Relaxed structures: Li2In2STe3

In Li2In2STe3, one In atom in 8 was replaced by Si, Ge or Sn. All runs used one cell of 32 atoms, in which the atoms and the lattice relaxed.

Si substituting for In in Li2In2STe3 (C2), 1 in 8, relaxed in r2SCAN:
32
Lattice="-2.7214 6.3591 5.5961 -2.7083 -6.3489 5.5907 13.6033 -0.0139 -0.129" pbc="T T T"
Li 11.627 -0.031 0.857
Te 2.742 1.387 1.246
Si 7.457 -0.34 2.105
S 5.618 -1.495 2.695
S 12.233 1.465 2.682
In 10.266 -3.442 3.27
In 10.24 2.87 3.321
In 3.442 -0.276 3.382
Te 8.023 1.348 4.095
Te 1.317 -1.847 4.318
Te 1.276 4.566 4.273
Li 6.06 -3.145 4.517
Li 5.983 3.142 4.509
Li -0.716 0.023 4.664
Te 10.872 -1.746 5.428
Te 4.062 1.415 5.532
Te 10.87 4.561 5.468
Te 4.191 -5.082 5.689
Li 8.904 0.015 6.386
Li 2.188 -3.257 6.547
Li 2.206 3.255 6.534
Te 6.793 4.542 6.725
Te 6.856 -1.792 6.79
Te 0.124 1.434 6.935
In -2.127 -3.428 7.709
In 4.694 -0.273 7.671
In -2.107 2.897 7.75
S 9.508 1.471 8.232
S 2.723 -1.696 8.316
In 0.77 -0.291 9.042
Te 5.396 1.398 9.792
Li -3.519 0.003 10.188

Si substituting for In in Li2In2STe3 (C2), 1 in 8, relaxed in PBEsol:
32
Lattice="-2.6683 6.3124 5.5123 -2.656 -6.3078 5.513 13.4513 -0.0131 -0.0726" pbc="T T T"
Li 11.498 -0.037 0.912
Te 2.739 1.374 1.201
Si 7.422 -0.335 2.118
S 5.586 -1.481 2.691
S 12.107 1.445 2.701
In 10.149 -3.422 3.276
In 3.402 -0.278 3.347
In 10.125 2.851 3.325
Te 7.914 1.344 4.114
Te 1.307 -1.854 4.313
Te 1.255 4.525 4.257
Li 5.894 3.12 4.446
Li 5.983 -3.131 4.469
Li -0.681 0.025 4.597
Te 10.774 -1.713 5.401
Te 10.766 4.548 5.446
Te 4.03 1.416 5.479
Te 4.186 -5.05 5.646
Li 8.834 0.017 6.348
Li 2.219 -3.255 6.485
Li 2.232 3.249 6.481
Te 6.751 4.487 6.625
Te 6.828 -1.795 6.699
Te 0.184 1.429 6.82
In -2.062 -3.406 7.6
In 4.69 -0.273 7.592
In -2.039 2.876 7.645
S 2.723 -1.69 8.21
S 9.433 1.451 8.163
In 0.781 -0.291 8.93
Te 5.35 1.377 9.729
Li -3.453 -0.001 10.031

Si substituting for In in Li2In2STe3 (C2), 1 in 8, relaxed in HSE06:
32
Lattice="-2.704 6.3485 5.5792 -2.6866 -6.3347 5.5718 13.5637 -0.0186 -0.1001" pbc="T T T"
Li 11.582 -0.04 0.884
Te 2.744 1.384 1.247
Si 7.435 -0.344 2.124
S 5.589 -1.511 2.707
S 12.196 1.462 2.701
In 10.246 -3.445 3.283
In 10.209 2.865 3.342
In 3.453 -0.253 3.385
Te 7.997 1.35 4.113
Te 1.338 -1.826 4.293
Te 1.282 4.549 4.265
Li 6.055 -3.148 4.53
Li 5.975 3.143 4.506
Li -0.704 0.024 4.646
Te 10.857 -1.754 5.436
Te 4.066 1.417 5.534
Te 10.848 4.555 5.479
Te 4.184 -5.078 5.69
Li 8.898 0.019 6.393
Li 2.195 -3.236 6.524
Li 2.202 3.243 6.522
Te 6.78 4.514 6.724
Te 6.856 -1.791 6.789
Te 0.136 1.423 6.916
In -2.104 -3.423 7.685
In 4.701 -0.274 7.663
In -2.079 2.901 7.721
S 9.509 1.468 8.242
S 2.731 -1.687 8.299
In 0.787 -0.284 9.028
Te 5.398 1.386 9.784
Li -3.476 0.002 10.161

Ge substituting for In in Li2In2STe3 (C2), 1 in 8, relaxed in r2SCAN:
32
Lattice="-2.6936 6.3625 5.5954 -2.6991 -6.3663 5.5971 13.6158 0.0059 -0.0783" pbc="T T T"
Li 11.63 -0.005 0.915
Te 2.782 1.384 1.275
Ge 7.449 -0.3 2.136
S 12.256 1.499 2.729
S 5.518 -1.635 2.756
In 10.293 -3.462 3.347
In 3.491 -0.273 3.41
In 10.28 2.922 3.387
Te 8.081 1.417 4.216
Te 1.342 -1.815 4.293
Te 1.322 4.565 4.274
Li 5.999 3.179 4.543
Li 6.071 -3.168 4.579
Li -0.728 0.005 4.632
Te 10.915 -1.762 5.492
Te 4.164 -5.015 5.628
Te 4.097 1.412 5.56
Te -2.698 4.607 5.609
Li 2.19 -3.215 6.541
Li 8.966 0.022 6.464
Li 2.187 3.211 6.543
Te 6.905 -1.79 6.836
Te 6.855 4.525 6.793
Te 0.113 1.397 6.893
In -2.088 -3.453 7.729
In 4.738 -0.273 7.703
In -2.068 2.907 7.744
S 2.757 -1.687 8.336
S -4.036 1.478 8.386
In 0.796 -0.272 9.029
Te 5.44 1.383 9.838
Li -3.448 -0.004 10.214

Ge substituting for In in Li2In2STe3 (C2), 1 in 8, relaxed in PBEsol:
32
Lattice="-2.6399 6.3157 5.5112 -2.6445 -6.3248 5.5192 13.4692 0.005 -0.0159" pbc="T T T"
Li 11.503 -0.018 0.976
Te 2.78 1.367 1.238
Ge 7.417 -0.299 2.157
S 5.489 -1.615 2.751
S 12.129 1.479 2.751
In 10.184 -3.45 3.354
In 3.458 -0.27 3.384
In 10.166 2.906 3.398
Te 7.975 1.42 4.247
Te 1.329 -1.812 4.282
Te 1.306 4.521 4.257
Li 6.005 -3.15 4.537
Li 5.914 3.16 4.482
Li -0.703 0.007 4.56
Te 10.824 -1.738 5.468
Te 4.072 1.416 5.514
Te -2.643 4.597 5.529
Te 4.159 -4.984 5.591
Li 8.909 0.024 6.43
Li 2.217 -3.206 6.473
Li 2.208 3.2 6.492
Te 6.886 -1.791 6.75
Te 6.829 4.454 6.692
Te 0.171 1.386 6.776
In -2.023 -3.434 7.621
In 4.74 -0.274 7.628
In -1.997 2.887 7.635
S 2.761 -1.682 8.229
S -3.95 1.453 8.263
In 0.813 -0.272 8.921
Te 5.4 1.36 9.779
Li -3.37 -0.009 10.06

Ge substituting for In in Li2In2STe3 (C2), 1 in 8, relaxed in HSE06:
32
Lattice="-2.6814 6.3517 5.5799 -2.6837 -6.3517 5.5787 13.5896 0.0024 -0.057" pbc="T T T"
Li 11.605 -0.012 0.93
Te 2.777 1.383 1.274
Ge 7.461 -0.302 2.155
S 12.229 1.495 2.743
S 5.521 -1.621 2.751
In 10.28 -3.462 3.352
In 3.495 -0.267 3.403
In 10.262 2.92 3.401
Te 8.061 1.433 4.237
Te 1.352 -1.81 4.283
Te 1.321 4.551 4.266
Li 5.979 3.175 4.534
Li 6.062 -3.164 4.577
Li -0.715 0.008 4.622
Te 10.901 -1.762 5.491
Te 4.163 -5.021 5.634
Te 4.095 1.408 5.553
Te -2.681 4.602 5.595
Li 2.196 -3.208 6.525
Li 8.956 0.024 6.463
Li 2.194 3.21 6.531
Te 6.902 -1.789 6.829
Te 6.858 4.493 6.773
Te 0.127 1.397 6.883
In -2.077 -3.445 7.703
In 4.741 -0.271 7.69
In -2.05 2.906 7.723
S 2.761 -1.679 8.316
S -4.011 1.476 8.364
In 0.806 -0.272 9.014
Te 5.44 1.379 9.823
Li -3.418 -0.001 10.188

Sn substituting for In in Li2In2STe3 (C2), 1 in 8, relaxed in r2SCAN:
32
Lattice="-2.7032 6.3823 5.609 -2.7234 -6.3788 5.5954 13.7295 0.0217 -0.0654" pbc="T T T"
Li 11.781 0.023 0.907
Te 2.811 1.399 1.317
Sn 7.548 -0.325 2.187
S 12.356 1.552 2.735
S 5.417 -1.73 2.806
In 10.411 -3.493 3.351
In 10.415 3.012 3.423
In 3.457 -0.295 3.45
Te 1.278 -1.804 4.31
Te 8.216 1.559 4.34
Te 1.374 4.578 4.272
Li 6.026 3.197 4.539
Li 6.104 -3.188 4.614
Li -0.799 0.01 4.615
Te 10.979 -1.767 5.495
Te 4.159 -4.971 5.553
Te 4.123 1.419 5.568
Te -2.629 4.664 5.627
Li 2.189 -3.196 6.539
Li 9.061 0.043 6.512
Li 2.158 3.183 6.558
Te 7.076 4.467 6.744
Te 6.965 -1.759 6.848
Te 0.071 1.391 6.867
In -2.101 -3.451 7.731
In 4.786 -0.252 7.716
In -2.075 2.928 7.76
S 2.79 -1.663 8.334
S -4.021 1.47 8.421
In 0.808 -0.26 8.998
Te 5.507 1.413 9.843
Li -3.387 0.02 10.252

Sn substituting for In in Li2In2STe3 (C2), 1 in 8, relaxed in PBEsol:
32
Lattice="-2.6491 6.3379 5.5232 -2.6637 -6.3362 5.5143 13.5753 0.0158 0.0005" pbc="T T T"
Li 11.643 -0.006 0.974
Te 2.807 1.384 1.282
Sn 7.532 -0.318 2.215
S 5.405 -1.699 2.797
S 12.213 1.526 2.758
In 10.296 -3.49 3.359
In 3.43 -0.292 3.422
In 10.292 2.996 3.441
Te 1.268 -1.8 4.295
Te 1.359 4.53 4.253
Te 8.094 1.577 4.385
Li -0.773 0.013 4.541
Li 5.914 3.176 4.472
Li 6.047 -3.169 4.572
Te 4.151 -4.943 5.517
Te 10.882 -1.749 5.47
Te 4.091 1.421 5.524
Te -2.567 4.66 5.547
Li 2.217 -3.185 6.466
Li 9.001 0.04 6.476
Li 2.183 3.174 6.509
Te 7.043 4.375 6.635
Te 0.13 1.382 6.748
Te 6.946 -1.761 6.763
In -2.037 -3.433 7.62
In 4.788 -0.254 7.641
In -2.003 2.911 7.649
S 2.793 -1.656 8.22
S -3.931 1.446 8.294
In 0.826 -0.258 8.887
Te 5.465 1.383 9.788
Li -3.295 0.019 10.093

Sn substituting for In in Li2In2STe3 (C2), 1 in 8, relaxed in HSE06:
32
Lattice="-2.6915 6.3721 5.5941 -2.7064 -6.3641 5.5779 13.6992 0.0159 -0.0447" pbc="T T T"
Li 11.752 0.011 0.921
Te 2.802 1.397 1.315
Sn 7.567 -0.324 2.208
S 12.324 1.545 2.749
S 5.429 -1.708 2.796
In 10.395 -3.496 3.356
In 3.463 -0.289 3.441
In 10.39 3.007 3.439
Te 1.291 -1.801 4.299
Te 1.37 4.564 4.264
Te 8.188 1.575 4.365
Li 5.999 3.192 4.53
Li 6.09 -3.184 4.607
Li -0.78 0.013 4.607
Te 10.965 -1.769 5.493
Te 4.158 -4.978 5.563
Te 4.117 1.414 5.562
Te -2.614 4.657 5.615
Li 2.193 -3.19 6.525
Li 9.048 0.041 6.511
Li 2.165 3.185 6.547
Te 7.075 4.43 6.724
Te 6.959 -1.762 6.843
Te 0.089 1.392 6.86
In -2.09 -3.442 7.707
In 4.787 -0.251 7.704
In -2.058 2.924 7.741
S 2.792 -1.656 8.315
S -3.997 1.468 8.398
In 0.817 -0.258 8.987
Te 5.504 1.407 9.83
Li -3.36 0.022 10.226
